Relaxed structures: KMgH9C2O10

One point defect at a time was put into KMgH9C2O10: H vacancy (site 4 of 5); C interstitial; Li interstitial. The perfect cell has 46 atoms. Its lattice was held, and the atoms relaxed.

KMgH9C2O10 (P-1), relaxed in HSE06:
{"group": "P-1", "cell": {"a": 5.311, "b": 6.686, "c": 7.097, "alpha": 112.88, "beta": 91.71, "gamma": 107.6}, "sites": [["C", "2i", 0.368, 0.6977, 0.2018], ["H", "1c", 0, 0.5, 0], ["H", "2i", 0.0003, 0.3279, 0.5763], ["H", "2i", 0.2019, 0.2054, 0.6039], ["H", "2i", 0.3677, 0.7328, 0.8623], ["H", "2i", 0.4308, 0.9047, 0.7521], ["K", "1a", 0, 0, 0], ["Mg", "1h", 0.5, 0.5, 0.5], ["O", "2i", 0.1422, 0.2731, 0.517], ["O", "2i", 0.1981, 0.6673, 0.0467], ["O", "2i", 0.2893, 0.5797, 0.3055], ["O", "2i", 0.3999, 0.1553, 0.7598], ["O", "2i", 0.4669, 0.7719, 0.7599]]}

A neutral H vacancy (site 4 of 5) in KMgH9C2O10 (P-1), 46-atom cell, spin-polarized, relaxed in HSE06:
45
Lattice="3.3075 6.3635 0.0621 2.1753 -3.3296 -6.5083 -5.139 3.0632 -6.367" pbc="T T T"
O -1.441 4.369 -11.311
O -2.669 2.557 -10.865
H -0.405 3.56 -10.354
H 0.904 2.683 -10.117
O 0.018 2.866 -9.776
Mg -1.428 1.381 -9.721
O 0.388 6.378 -9.341
H -0.492 6.542 -8.956
H 0.802 5.646 -8.83
O -0.162 0.252 -8.495
H 2.633 3.158 -8.061
O 3.095 2.296 -8.026
O -1.931 2.529 -7.981
H -2.551 3.34 -8.01
O -3.272 4.729 -7.999
O 1.979 4.773 -7.936
C -0.384 -0.786 -7.819
C -2.364 5.557 -7.628
H 2.654 1.75 -7.325
O 0.465 -1.077 -6.83
H 1.074 -0.262 -6.578
O -1.601 5.248 -6.644
O 1.905 0.845 -6.159
K 0.19 3.108 -6.161
H -0.718 6.389 -6.217
O -0.123 7.188 -5.971
H -2.429 4.303 -5.56
H 3.043 4.298 -5.482
C 2.705 0.543 -5.19
C 0.719 6.861 -5.005
O -2.911 3.752 -4.894
O -1.709 1.341 -4.764
H -2.447 2.888 -4.829
H 3.074 2.861 -4.81
O 2.611 3.734 -4.816
O 0.566 5.739 -4.445
H -0.537 0.524 -3.811
H 0.785 -0.33 -3.738
O -0.081 -0.19 -3.308
Mg 1.773 4.67 -3.155
O 0.324 3.167 -3.131
H -0.543 3.338 -2.729
H 0.777 2.47 -2.585
O 2.949 3.606 -1.865
K 3.332 6.234 -0.155

A neutral H vacancy (site 4 of 5) in KMgH9C2O10 (P-1), 46-atom cell, spin-polarized, relaxed in PBEsol:
45
Lattice="3.3159 6.3643 -0.0124 2.0727 -3.2001 -6.2858 -5.1214 3.121 -6.3194" pbc="T T T"
O -1.511 4.518 -11.081
O -2.748 2.689 -10.637
H -0.478 3.724 -10.137
H 0.881 2.847 -9.944
O -0.027 3.001 -9.582
Mg -1.477 1.521 -9.456
O 0.382 6.445 -9.283
H -0.509 6.614 -8.88
H 0.829 5.726 -8.737
O -0.171 0.37 -8.296
H -2.557 3.377 -7.878
O 3.011 2.466 -7.781
O -1.977 2.568 -7.758
H 2.54 3.352 -7.816
O 1.934 4.895 -7.829
C -0.409 -0.677 -7.616
C -2.395 5.682 -7.592
H 2.548 1.886 -7.1
O 0.429 -0.983 -6.625
O -1.601 5.359 -6.613
H 1.078 -0.098 -6.344
H -0.763 6.416 -6.264
K 0.123 3.167 -6.129
O 1.818 0.922 -5.997
O -0.133 7.257 -6.01
H -2.386 4.37 -5.549
H 3.013 4.394 -5.485
C 2.622 0.62 -5.004
C 0.684 6.938 -5.017
O -2.87 3.795 -4.885
H -2.4 2.909 -4.836
H 3.018 2.929 -4.779
O 2.538 3.814 -4.826
O -1.723 1.4 -4.697
O 0.484 5.825 -4.422
H -0.611 0.602 -3.75
H 0.742 -0.27 -3.651
O -0.146 -0.12 -3.222
Mg 1.726 4.742 -3.166
O 0.276 3.249 -3.129
H -0.613 3.418 -2.715
H 0.732 2.549 -2.555
O 2.954 3.65 -1.912
O 1.763 1.774 -1.57
K 0.081 -0.087 -0.225

A neutral H vacancy (site 4 of 5) in KMgH9C2O10 (P-1), 46-atom cell, spin-polarized, relaxed in r2SCAN:
45
Lattice="3.3096 6.3538 -0.0555 2.0955 -3.1658 -6.1322 -5.2022 3.206 -6.2334" pbc="T T T"
O -1.539 4.595 -10.923
O -2.743 2.737 -10.542
H -0.499 3.798 -9.955
H 0.813 2.923 -9.715
O -0.076 3.104 -9.369
Mg -1.527 1.616 -9.331
O 0.277 6.578 -9.176
H -0.604 6.753 -8.79
H 0.683 5.853 -8.64
O -0.295 0.525 -8.077
H 2.513 3.413 -7.693
H -2.752 3.532 -7.733
O 1.859 4.994 -7.723
O 2.989 2.552 -7.64
O -2.134 2.724 -7.646
C -0.494 -0.565 -7.466
C -2.467 5.748 -7.499
H 2.542 1.98 -6.961
O -1.617 5.37 -6.602
O 0.397 -0.921 -6.532
K -1.859 9.465 -6.384
H 1.02 -0.095 -6.261
H -0.762 6.505 -6.18
K 0.112 3.221 -6.034
O 1.823 0.981 -5.867
O -0.169 7.313 -5.918
H -2.398 4.384 -5.515
H 3 4.371 -5.399
C 0.695 6.95 -4.973
C 2.666 0.626 -4.942
H -2.406 2.956 -4.779
O -2.861 3.831 -4.834
H 3.032 2.927 -4.698
O 2.559 3.799 -4.738
O -1.711 1.423 -4.617
O 0.534 5.813 -4.429
H -0.545 0.601 -3.654
H 0.761 -0.279 -3.568
O -0.107 -0.123 -3.142
O 0.252 3.274 -3.086
Mg 1.724 4.754 -3.118
H -0.618 3.458 -2.69
H 0.689 2.574 -2.523
O 2.892 3.682 -1.831
O 1.768 1.756 -1.578

A neutral Li interstitial in KMgH9C2O10 (P-1), 46-atom cell, spin-polarized, relaxed in PBEsol:
47
Lattice="3.3159 6.3643 -0.0124 2.0727 -3.2001 -6.2858 -5.1214 3.121 -6.3194" pbc="T T T"
K 0.13 6.286 -11.839
O -1.674 4.587 -10.831
O -2.839 2.598 -10.612
H -0.627 3.824 -9.959
H 0.74 2.938 -9.889
Mg -1.528 1.579 -9.388
O -0.111 3.107 -9.422
O 0.405 6.398 -9.184
H -0.509 6.542 -8.821
H 0.881 5.713 -8.598
O -0.203 0.423 -8.243
O 3.177 2.485 -7.776
H 2.655 3.343 -7.792
H -2.749 3.356 -7.77
O 1.968 4.907 -7.754
C -0.28 -0.743 -7.708
O -2.278 2.482 -7.686
C -2.449 5.679 -7.6
O 0.78 -1.229 -7.118
H -2.808 1.902 -7.069
H 2.715 1.853 -7.133
O -1.619 5.35 -6.646
H 1.495 0.065 -6.493
K 0.114 3.067 -6.413
H -0.912 6.363 -6.287
O 1.907 0.894 -6.074
O -0.27 7.275 -5.987
H 2.81 4.16 -5.669
H -2.369 4.434 -5.483
C 2.816 0.432 -5.083
C 0.624 6.948 -5.058
O -1.709 1.377 -4.874
O 2.421 3.73 -4.877
H -2.293 2.971 -4.776
O -2.775 3.846 -4.775
H 2.822 2.75 -4.733
O 0.437 5.881 -4.398
H -0.566 0.53 -4.112
H 0.909 -0.261 -3.842
O -0.079 -0.084 -3.465
Mg 1.762 4.79 -3.25
O 0.214 3.365 -3.083
H -0.652 3.595 -2.632
H 0.759 2.823 -2.436
Li -0.048 1.138 -2.023
O 2.907 3.599 -1.979
O 1.665 1.785 -1.509

A neutral Li interstitial in KMgH9C2O10 (P-1), 46-atom cell, spin-polarized, relaxed in r2SCAN:
47
Lattice="3.3096 6.3538 -0.0555 2.0955 -3.1658 -6.1322 -5.2022 3.206 -6.2334" pbc="T T T"
K 0.082 6.38 -11.8
O -1.707 4.671 -10.657
O -2.854 2.674 -10.436
H -0.646 3.891 -9.777
H 0.688 3.009 -9.701
Mg -1.576 1.651 -9.217
O -0.151 3.178 -9.247
O 0.32 6.481 -9.079
H -0.585 6.62 -8.741
H 0.762 5.798 -8.499
O -0.289 0.506 -8.057
O 3.102 2.532 -7.655
H -2.821 3.435 -7.653
H 2.601 3.383 -7.682
C -0.348 -0.678 -7.564
O 1.892 4.972 -7.635
O -2.339 2.586 -7.548
C -2.549 5.768 -7.478
O 0.726 -1.186 -7.033
H 2.65 1.931 -7.008
H -2.855 2.016 -6.944
O -1.688 5.401 -6.585
H 1.432 0.162 -6.318
K 0.078 3.199 -6.262
H -0.912 6.486 -6.16
O 1.836 0.959 -5.89
O -0.313 7.324 -5.864
H 2.833 4.152 -5.593
H -2.426 4.454 -5.439
C 2.834 0.453 -4.99
C 0.635 6.952 -4.996
O 2.473 3.731 -4.8
O -1.727 1.409 -4.748
H 2.868 2.776 -4.659
H -2.352 3.031 -4.705
O -2.828 3.888 -4.731
O 0.5 5.833 -4.43
H -0.458 0.476 -4.077
H 0.955 -0.29 -3.739
O -0.022 -0.102 -3.401
Mg 1.781 4.793 -3.213
O 0.18 3.378 -3.041
H -0.669 3.657 -2.627
H 0.718 2.937 -2.338
Li -0.073 1.307 -2.123
O 2.854 3.636 -1.906
O 1.63 1.812 -1.466
